Relaxed structures: URuSb

In URuSb, one Ru atom in 9 (next to 3 Sb and 6 U) was replaced by Ir or Pt. All runs used one cell of 27 atoms, in which the atoms and the lattice relaxed.

URuSb (P-62m), spin-polarized, relaxed in PBEsol:
{"group": "P-62m", "cell": {"a": 7.271, "c": 3.933}, "sites": [["Ru", "1b", 0, 0, 0.5], ["Ru", "2c", "1/3", "2/3", 0], ["Sb", "3f", 0, 0.2582, 0], ["U", "3g", 0, 0.5878, 0.5]]}

Ir substituting for Ru (next to 3 Sb and 6 U) in URuSb (P-62m), 1 in 9, spin-polarized, relaxed in PBEsol:
{"group": "R3", "cell": {"a": 12.6, "c": 11.828}, "sites": [["Ir", "3a", 0, 0, 0.3351], ["Ru", "3a", 0, 0, 0.6671], ["Ru", "3a", 0, 0, 0.9987], ["Ru", "9b", 0.0001, 0.3331, 0.1666], ["Ru", "9b", 0.0005, 0.6672, 0.3336], ["Sb", "9b", 0.1713, 0.4172, 0.0001], ["Sb", "9b", 0.1717, 0.4193, 0.3333], ["Sb", "9b", 0.1725, 0.4196, 0.6664], ["U", "9b", 0.0583, 0.8626, 0.1661], ["U", "9b", 0.0584, 0.8625, 0.8326], ["U", "9b", 0.0587, 0.8615, 0.501]]}

Pt substituting for Ru (next to 3 Sb and 6 U) in URuSb (P-62m), 1 in 9, spin-polarized, relaxed in PBEsol:
{"group": "R3", "cell": {"a": 12.597, "c": 11.888}, "sites": [["Pt", "3a", 0, 0, 0.3328], ["Ru", "3a", 0, 0, 0.0063], ["Ru", "3a", 0, 0, 0.6628], ["Ru", "9b", 0.0005, 0.3321, 0.4998], ["Ru", "9b", 0.0014, 0.667, 0.0003], ["Sb", "9b", 0.171, 0.418, 0.9982], ["Sb", "9b", 0.172, 0.4192, 0.6674], ["Sb", "9b", 0.172, 0.4198, 0.3339], ["U", "9b", 0.058, 0.8642, 0.8337], ["U", "9b", 0.0584, 0.8586, 0.5031], ["U", "9b", 0.06, 0.8583, 0.1629]]}
